Trigonal TlMgSbBr6 from first principles

TlMgSbBr6 was modelled from TlCdSbBr6 (P312) by replacing Cd by Mg, then rearranging the Mg and Sb atoms into a pattern of space group P-31c.

How was it computed?
HSE06: hybrid DFT (VASP), gave the structure
r2SCAN: meta-GGA DFT (VASP), relaxed for itself
PET-OMat-S: machine-learned potential, relaxed for itself

Computing times, on virtual CPUs of a shared Intel Xeon server
Method | k-points | One run
HSE06 (VASP) | 2×2×1 | 6.4 min on 2 CPUs
r2SCAN (VASP) | 3×3×2 | 6.1 min on 2 CPUs
MS2 (VASP) | 3×3×2 | 21 min on 1 CPU
SCAN+rVV10 (VASP) | 3×3×2 | 4.8 min on 6 CPUs
r2SCAN0 (VASP) | 2×2×1 | 7.5 min on 2 CPUs
PET-OMat-S | n/a | under 1 s on 1 CPU
One run is the wall time to compute the 18-atom cell from scratch, at fixed geometry with those k-points, plus any analysis of its bands, orbitals and charges, which differs between methods. Semilocal runs correct the energies, forces and stresses of HSE06 (VASP) for a coarse k-mesh, and a single run's time leaves them out.

Spin-orbit coupling is left out of the properties listed below, though the crystal holds Sb and Tl. The formation energy's elemental references include the Br2 molecule. The HSE06 k-mesh is coarse, which can put its gap about 0.05 eV off.

Where are the atoms?
Trigonal, P-31c (No. 163), with a = 7.102 Å, c = 14.857 Å
Br 12i (0.0132, 0.3749, 0.1443)
Mg 2c (1/3, 2/3, 1/4)
Sb 2d (2/3, 1/3, 1/4)
Tl 2b (0, 0, 0)

Mg has 6 Br at 2.69 Å; Tl has 6 Br at 3.38 Å; Sb has 6 Br at 2.81 Å.

What does the calculation predict?
Property | Method and value
Band gap (eV) | HSE06 gives 3.40, r2SCAN gives 2.90
Formation energy (eV/atom) | HSE06 gives −1.101, r2SCAN gives −1.207, PET-OMat-S gives −1.123
Volume per atom (Å³) | HSE06 gives 36.06, r2SCAN gives 35.09, PET-OMat-S gives 36.72
Bulk modulus (GPa) | PET-OMat-S gives 14
Harmonic-mean hole mass (m_e) | r2SCAN gives 1.04
Shear modulus (GPa) | PET-OMat-S gives 5

In HSE06 the gap is nearly direct in this ordered cell; the valence edge is mainly Br p. r2SCAN0 typically makes a semiconductor's gap 0.7 eV too wide. The hybrid r2SCAN0 in the program VASP disagrees on the band gap, giving 4.25 eV.

What is known of its stability?
At 0 K, PBEsol in the program VASP finds no imaginary vibration at the zone centre.